Relaxed structures: CoFe

In CoFe, every Fe atom was replaced by Cu or Ru. Each began in the structure of CoFe, and the atoms and the lattice relaxed within its symmetry.

CoFe (P4/nmm), spin-polarized, relaxed in PBEsol (VASP):
{"group": "P4/nmm", "origin": 2, "cell": {"a": 2.433, "c": 7.297}, "sites": [["Co", "2c", 0.25, 0.25, 0.6148], ["Fe", "2c", 0.25, 0.25, 0.132]]}

CoRu (P4/nmm), held on the lattice of CoFe, relaxed in PBEsol (VASP):
{"group": "P4/nmm", "origin": 2, "cell": {"a": 2.433, "c": 7.296}, "sites": [["Co", "2c", 0.25, 0.25, 0.615], ["Ru", "2c", 0.25, 0.25, 0.1378]]}
